Relaxed structures: AuAlS2

In AuAlS2, a fraction x of the S atoms was replaced by Se. Every composition used one cell of 12 atoms with 6 of these sites, and the atoms and the lattice relaxed.

AuAlS2 (C2/m), relaxed in HSE06 (our DFT code):
{"group": "C2/m", "cell": {"a": 6.147, "b": 3.549, "c": 7.421, "beta": 106.01}, "sites": [["Al", "2d", 0, 0.5, 0.5], ["Au", "2a", 0, 0, 0], ["S", "4i", 0.1077, 0, 0.3228]]}

AuAlS2 (C2/m), relaxed in PBEsol (our DFT code):
{"group": "C2/m", "cell": {"a": 6.094, "b": 3.518, "c": 7.395, "beta": 105.93}, "sites": [["Al", "2d", 0, 0.5, 0.5], ["Au", "2a", 0, 0, 0], ["S", "4i", 0.1071, 0, 0.3211]]}

AuAlS2 (C2/m), relaxed in r2SCAN (our DFT code):
{"group": "C2/m", "cell": {"a": 6.133, "b": 3.541, "c": 7.429, "beta": 105.96}, "sites": [["Al", "2d", 0, 0.5, 0.5], ["Au", "2a", 0, 0, 0], ["S", "4i", 0.1074, 0, 0.322]]}

AuAlS2 (C2/m), relaxed in LDA (VASP):
{"group": "C2/m", "cell": {"a": 6.035, "b": 3.484, "c": 7.363, "beta": 105.84}, "sites": [["Al", "2d", 0, 0.5, 0.5], ["Au", "2a", 0, 0, 0], ["S", "4i", 0.107, 0, 0.3207]]}

AuAlS2 (C2/m), relaxed in SG4 (VASP):
{"group": "C2/m", "cell": {"a": 6.065, "b": 3.501, "c": 7.392, "beta": 105.86}, "sites": [["Al", "2d", 0, 0.5, 0.5], ["Au", "2a", 0, 0, 0], ["S", "4i", 0.107, 0, 0.3209]]}

AuAlS2 (C2/m), relaxed in HISS (our DFT code):
{"group": "C2/m", "cell": {"a": 6.115, "b": 3.531, "c": 7.402, "beta": 106.04}, "sites": [["Al", "2d", 0, 0.5, 0.5], ["Au", "2a", 0, 0, 0], ["S", "4i", 0.1074, 0, 0.3228]]}

AuAlS2 (C2/m), relaxed in PBEsol+D3(BJ) (SIESTA):
{"group": "C2/m", "cell": {"a": 5.978, "b": 3.454, "c": 7.448, "beta": 105.64}, "sites": [["Al", "2d", 0, 0.5, 0.5], ["Au", "2a", 0, 0, 0], ["S", "4i", 0.1064, 0, 0.3207]]}

Au3Al3SeS5 (Cm), relaxed in PBEsol (our DFT code):
{"group": "Cm", "cell": {"a": 6.154, "b": 10.661, "c": 7.462, "beta": 105.99}, "sites": [["Al", "2a", 0.4925, 0, 0.4969], ["Al", "4b", 0.0024, 0.1722, 0.4968], ["Au", "2a", 0.0019, 0, 0.0141], ["Au", "4b", 0.0001, 0.3293, 0.9972], ["S", "2a", 0.1063, 0, 0.329], ["S", "4b", 0.1072, 0.3344, 0.3172], ["S", "4b", 0.3926, 0.1671, 0.677], ["Se", "2a", 0.3946, 0.5, 0.6835]]}

Au3Al3SeS5 (Cm), relaxed in r2SCAN (our DFT code):
{"group": "Cm", "cell": {"a": 6.193, "b": 10.728, "c": 7.495, "beta": 106.0}, "sites": [["Al", "2a", 0.4924, 0, 0.4971], ["Al", "4b", 0.0025, 0.1718, 0.4969], ["Au", "2a", 0.003, 0, 0.0138], ["Au", "4b", 0.4996, 0.1694, 0.9972], ["S", "2a", 0.1072, 0, 0.3294], ["S", "4b", 0.1072, 0.3342, 0.3184], ["S", "4b", 0.3923, 0.1671, 0.6758], ["Se", "2a", 0.3941, 0.5, 0.683]]}

Au3Al3SeS5 (Cm), relaxed in r2SCAN+SOC (our DFT code):
{"group": "Cm", "cell": {"a": 6.192, "b": 10.725, "c": 7.484, "beta": 106.02}, "sites": [["Al", "2a", 0.0076, 0.5, 0.5028], ["Al", "4b", 0.4975, 0.3282, 0.5031], ["Au", "2a", 0.4965, 0.5, 0.9862], ["Au", "4b", 0.0007, 0.3304, 0.0027], ["S", "2a", 0.3929, 0.5, 0.6709], ["S", "4b", 0.1076, 0.3328, 0.3238], ["S", "4b", 0.3929, 0.1658, 0.682], ["Se", "2a", 0.1058, 0, 0.3168]]}

Au3Al3SeS5 (Cm), relaxed in HISS (our DFT code):
{"group": "Cm", "cell": {"a": 6.175, "b": 10.701, "c": 7.468, "beta": 106.1}, "sites": [["Al", "2a", 0.4924, 0, 0.4972], ["Al", "4b", 0.0025, 0.1717, 0.4969], ["Au", "2a", 0.0032, 0, 0.0135], ["Au", "4b", 0.4995, 0.169, 0.9973], ["S", "2a", 0.1072, 0, 0.33], ["S", "4b", 0.1071, 0.3342, 0.3193], ["S", "4b", 0.3924, 0.1672, 0.675], ["Se", "2a", 0.3942, 0.5, 0.6822]]}

Au3Al3SeS5 (Cm), relaxed in PBEsol+D3(BJ) (SIESTA):
{"group": "Cm", "cell": {"a": 6.033, "b": 10.449, "c": 7.495, "beta": 105.16}, "sites": [["Al", "2a", 0.0103, 0.5, 0.4984], ["Al", "4b", 0.4989, 0.3279, 0.5055], ["Au", "2a", 0.446, 0.5, 0.9867], ["Au", "4b", 0.0189, 0.3224, 0.0018], ["S", "2a", 0.3912, 0.5, 0.6742], ["S", "4b", 0.1118, 0.3314, 0.3218], ["S", "4b", 0.3943, 0.1643, 0.6824], ["Se", "2a", 0.1047, 0, 0.3175]]}

AuAlSeS (Cm), relaxed in PBEsol (our DFT code):
{"group": "Cm", "cell": {"a": 6.278, "b": 10.866, "c": 7.588, "beta": 105.95}, "sites": [["Al", "2a", 0.1538, 0, 0.5033], ["Al", "4b", 0.1748, "1/3", 0.5032], ["Au", "2a", 0.1713, 0.5, 0.0194], ["Au", "4b", 0.1629, 0.1673, 0.986], ["S", "2a", 0.2744, 0.5, 0.3325], ["S", "4b", 0.0592, 0.1683, 0.6731], ["Se", "2a", 0.0601, 0.5, 0.6908], ["Se", "4b", 0.2734, 0.165, 0.3147]]}

AuAlSeS (Cm), relaxed in r2SCAN (our DFT code):
{"group": "Cm", "cell": {"a": 6.316, "b": 10.933, "c": 7.621, "beta": 105.98}, "sites": [["Al", "2a", 0.1796, 0, 0.4967], ["Al", "4b", 0.1586, 0.3334, 0.4969], ["Au", "2a", 0.1606, 0.5, 0.9808], ["Au", "4b", 0.1712, 0.167, 0.0138], ["S", "2a", 0.0582, 0.5, 0.6666], ["S", "4b", 0.2747, 0.1681, 0.3277], ["Se", "2a", 0.273, 0.5, 0.31], ["Se", "4b", 0.0599, 0.1651, 0.6845]]}

AuAlSeS (Cm), relaxed in LDA (VASP):
{"group": "Cm", "cell": {"a": 6.218, "b": 10.763, "c": 7.553, "beta": 105.86}, "sites": [["Al", "2a", 0.1793, 0, 0.4967], ["Al", "4b", 0.1587, 0.3333, 0.4967], ["Au", "2a", 0.162, 0.5, 0.9806], ["Au", "4b", 0.1705, 0.1674, 0.014], ["S", "2a", 0.0591, 0.5, 0.6678], ["S", "4b", 0.274, 0.1684, 0.3265], ["Se", "2a", 0.2731, 0.5, 0.3088], ["Se", "4b", 0.06, 0.165, 0.6857]]}

AuAlSeS (Cm), relaxed in SG4 (VASP):
{"group": "Cm", "cell": {"a": 6.251, "b": 10.821, "c": 7.588, "beta": 105.88}, "sites": [["Al", "2a", 0.1537, 0, 0.5033], ["Al", "4b", 0.1748, 0.3333, 0.5033], ["Au", "2a", 0.1713, 0.5, 0.0199], ["Au", "4b", 0.1628, 0.1673, 0.9857], ["S", "2a", 0.2743, 0.5, 0.3326], ["S", "4b", 0.0592, 0.1684, 0.6731], ["Se", "2a", 0.0601, 0.5, 0.6912], ["Se", "4b", 0.2734, 0.165, 0.3144]]}

AuAlSeS (Cm), relaxed in r2SCAN+SOC (our DFT code):
{"group": "Cm", "cell": {"a": 6.315, "b": 10.93, "c": 7.61, "beta": 106.0}, "sites": [["Al", "2a", 0.1795, 0, 0.4967], ["Al", "4b", 0.1586, 0.3334, 0.4969], ["Au", "2a", 0.1607, 0.5, 0.9807], ["Au", "4b", 0.1711, 0.167, 0.0139], ["S", "2a", 0.0583, 0.5, 0.667], ["S", "4b", 0.2745, 0.1681, 0.3274], ["Se", "2a", 0.2729, 0.5, 0.3097], ["Se", "4b", 0.06, 0.1651, 0.6848]]}

AuAlSeS (Cm), relaxed in HISS (our DFT code):
{"group": "Cm", "cell": {"a": 6.294, "b": 10.902, "c": 7.595, "beta": 106.09}, "sites": [["Al", "2a", 0.1538, 0, 0.5032], ["Al", "4b", 0.1747, 0.3333, 0.503], ["Au", "2a", 0.1723, 0.5, 0.0188], ["Au", "4b", 0.1625, 0.1672, 0.9865], ["S", "2a", 0.2749, 0.5, 0.3341], ["S", "4b", 0.0588, 0.1681, 0.6716], ["Se", "2a", 0.0605, 0.5, 0.6892], ["Se", "4b", 0.2732, 0.1652, 0.3162]]}

AuAlSeS (Cm), relaxed in PBEsol+D3(BJ) (SIESTA):
{"group": "Cm", "cell": {"a": 6.143, "b": 10.678, "c": 7.684, "beta": 106.68}, "sites": [["Al", "2a", 0.1576, 0, 0.4987], ["Al", "4b", 0.1728, 0.3342, 0.5058], ["Au", "2a", 0.1276, 0.5, 0.0234], ["Au", "4b", 0.1851, 0.1518, 0.9835], ["S", "2a", 0.2668, 0.5, 0.335], ["S", "4b", 0.0653, 0.1664, 0.6715], ["Se", "2a", 0.0633, 0.5, 0.6956], ["Se", "4b", 0.269, 0.166, 0.3128]]}

Au3Al3Se5S (Cm), relaxed in PBEsol (our DFT code):
{"group": "Cm", "cell": {"a": 6.401, "b": 11.085, "c": 7.721, "beta": 106.03}, "sites": [["Al", "2a", 0.1577, 0, 0.4968], ["Al", "4b", 0.1693, 0.3397, 0.4965], ["Au", "2a", 0.1747, 0.5, 0.0138], ["Au", "4b", 0.1642, 0.1565, 0.9975], ["S", "2a", 0.2751, 0.5, 0.3242], ["Se", "2a", 0.0596, 0.5, 0.6874], ["Se", "4b", 0.0598, 0.1678, 0.6759], ["Se", "4b", 0.2731, 0.1658, 0.3191]]}

Au3Al3Se5S (Cm), relaxed in r2SCAN (our DFT code):
{"group": "Cm", "cell": {"a": 6.439, "b": 11.151, "c": 7.754, "beta": 106.04}, "sites": [["Al", "2a", 0.1579, 0, 0.4965], ["Al", "4b", 0.1691, 0.339, 0.4969], ["Au", "2a", 0.1719, 0.5, 0.0139], ["Au", "4b", 0.1658, 0.162, 0.9973], ["S", "2a", 0.2747, 0.5, 0.3259], ["Se", "2a", 0.0597, 0.5, 0.6863], ["Se", "4b", 0.0595, 0.1678, 0.6751], ["Se", "4b", 0.2735, 0.1661, 0.3194]]}

Au3Al3Se5S (Cm), relaxed in r2SCAN+SOC (our DFT code):
{"group": "Cm", "cell": {"a": 6.437, "b": 11.149, "c": 7.743, "beta": 106.07}, "sites": [["Al", "2a", 0.1579, 0, 0.4965], ["Al", "4b", 0.1691, 0.3391, 0.4968], ["Au", "2a", 0.1721, 0.5, 0.0139], ["Au", "4b", 0.1656, 0.1616, 0.9973], ["S", "2a", 0.2746, 0.5, 0.3255], ["Se", "2a", 0.0598, 0.5, 0.6866], ["Se", "4b", 0.0596, 0.1677, 0.6754], ["Se", "4b", 0.2733, 0.1661, 0.3191]]}

Au3Al3Se5S (Cm), relaxed in HISS (our DFT code):
{"group": "Cm", "cell": {"a": 6.414, "b": 11.119, "c": 7.728, "beta": 106.19}, "sites": [["Al", "2a", 0.158, 0, 0.4967], ["Al", "4b", 0.1692, 0.3389, 0.4969], ["Au", "2a", 0.1722, 0.5, 0.0134], ["Au", "4b", 0.1653, 0.1633, 0.9974], ["S", "2a", 0.2745, 0.5, 0.3268], ["Se", "2a", 0.0602, 0.5, 0.6853], ["Se", "4b", 0.06, 0.1678, 0.6746], ["Se", "4b", 0.273, 0.1661, 0.3201]]}

AuAlSe2 (C2/m), relaxed in HSE06 (our DFT code):
{"group": "C2/m", "cell": {"a": 6.515, "b": 3.762, "c": 7.814, "beta": 106.16}, "sites": [["Al", "2d", 0, 0.5, 0.5], ["Au", "2a", 0, 0, 0], ["Se", "4i", 0.1072, 0, 0.3221]]}

AuAlSe2 (C2/m), relaxed in r2SCAN (our DFT code):
{"group": "C2/m", "cell": {"a": 6.5, "b": 3.752, "c": 7.819, "beta": 106.06}, "sites": [["Al", "2d", 0, 0.5, 0.5], ["Au", "2a", 0, 0, 0], ["Se", "4i", 0.1072, 0, 0.3212]]}

AuAlSe2 (C2/m), relaxed in LDA (VASP):
{"group": "C2/m", "cell": {"a": 6.403, "b": 3.696, "c": 7.748, "beta": 105.94}, "sites": [["Al", "2d", 0, 0.5, 0.5], ["Au", "2a", 0, 0, 0], ["Se", "4i", 0.1069, 0, 0.3202]]}

AuAlSe2 (C2/m), relaxed in r2SCAN+SOC (our DFT code):
{"group": "C2/m", "cell": {"a": 6.499, "b": 3.751, "c": 7.808, "beta": 106.09}, "sites": [["Al", "2d", 0, 0.5, 0.5], ["Au", "2a", 0, 0, 0], ["Se", "4i", 0.1071, 0, 0.3209]]}
